Relaxed structures: TaNb2Mn3

The Nb and Ta atoms of TaNb2Mn3 were arranged in different patterns on the sites that they share. All patterns used one cell of 12 atoms with 6 of these sites, and the atoms and the lattice relaxed.

TaNb2Mn3 (P4/mmm), relaxed in PBEsol (GPAW):
{"group": "P4/mmm", "cell": {"a": 3.028, "c": 9.09}, "sites": [["Mn", "1d", 0.5, 0.5, 0.5], ["Mn", "2h", 0.5, 0.5, 0.1668], ["Nb", "2g", 0, 0, 0.3335], ["Ta", "1a", 0, 0, 0]]}

TaNb2Mn3 (I4/mmm), I4/mmm order with 67% unlike pairs, relaxed in PBEsol (GPAW):
{"group": "I4/mmm", "cell": {"a": 4.283, "c": 18.179}, "sites": [["Mn", "4d", 0, 0.5, 0.25], ["Mn", "8g", 0, 0.5, 0.0833], ["Nb", "2a", 0, 0, 0], ["Nb", "2b", 0, 0, 0.5], ["Nb", "4e", 0, 0, 0.1668], ["Ta", "4e", 0, 0, 0.3335]]}

TaNb2Mn3 (I4/mmm), I4/mmm order with 56% unlike pairs, relaxed in r2SCAN (VASP):
{"group": "I4/mmm", "cell": {"a": 4.312, "c": 18.297}, "sites": [["Mn", "4c", 0, 0.5, 0], ["Mn", "8g", 0, 0.5, 0.1666], ["Nb", "4e", 0, 0, 0.0835], ["Nb", "4e", 0, 0, 0.2504], ["Ta", "4e", 0, 0, 0.4169]]}

TaNb2Mn3 (I4/mmm), I4/mmm order with 56% unlike pairs, relaxed in PBEsol (GPAW):
{"group": "I4/mmm", "cell": {"a": 4.283, "c": 18.179}, "sites": [["Mn", "4c", 0, 0.5, 0], ["Mn", "8g", 0, 0.5, 0.1667], ["Nb", "4e", 0, 0, 0.0835], ["Nb", "4e", 0, 0, 0.2503], ["Ta", "4e", 0, 0, 0.4168]]}
